Computed properties of YAuSSe (Cmm2)

YAuSSe was built from YAgSSe (P21) by relaxing it anew from a structure of space group Cmm2, then replacing Ag by Au.

We optimised the atoms and lattice with plane-wave HSE06 in our DFT code, keeping the symmetry. We then ran G0W0@PBEsol (VASP) on the result. For comparison we relaxed it with r2SCAN (our DFT code).

Computing times, on virtual CPUs of a shared Intel Xeon server
Method | k-points | One run
HSE06 (our DFT code) | 4×4×7 | 2.8 min on 2 CPUs
r2SCAN (our DFT code) | 4×4×7 | 1.7 min on 1 CPU
r2SCAN+SOC (our DFT code) | 4×4×7 | 1.9 min on 2 CPUs
DD-r2SCANH (our DFT code) | 3×3×4 | 77 s on 2 CPUs
G0W0@PBEsol (VASP) | 2×2×4 | not given
evGW0@PBEsol (VASP) | 2×2×4 | not given
One run is the wall time to compute the 8-atom cell from scratch, at fixed geometry with those k-points, plus any analysis of its bands, orbitals and charges, which differs between methods. One run of DD-r2SCANH (our DFT code) leaves out the run for its permittivity.

The G0W0@PBEsol gap is rough, as its basis and k-mesh aren't fully converged. The formation energy's elemental references include the S8 molecule.

Property | HSE06 | G0W0@PBEsol | r2SCAN
Band gap (eV) | 1.14 | 0.89 | 0.62
Formation energy (eV/atom) | −1.355 | n/a | −1.377
Volume per atom (Å³) | 22.82 | n/a | 22.85
Harmonic-mean electron mass (m_e) | n/a | n/a | 0.240
Harmonic-mean hole mass (m_e) | n/a | n/a | 0.64
Highest TO phonon at Γ (cm⁻¹) | 296 | n/a | 296

In HSE06 the gap is indirect. The self-consistent evGW0@PBEsol in the program VASP gives a band gap of 0.97 eV. Local-orbital PBEsol in the program CP2K disagrees on the band gap, giving 0.23 eV. PBEsol in our DFT code disagrees on the band gap, giving 0.28 eV.

At 0 K, HSE06 finds a vibration that is very soft or unstable, though PBEsol in our DFT code finds no imaginary vibration at the zone centre.

Orthorhombic, Cmm2 (No. 35), with a = 8.969 Å, b = 9.385 Å, c = 4.337 Å
S 4d (0.302, 0, 0.754)
Se 4e (0, 0.202, 0.317)
Y 2a (0, 0, 0.830), 2b (0, 1/2, 0.234)
Au 4c (1/4, 1/4, 0.017)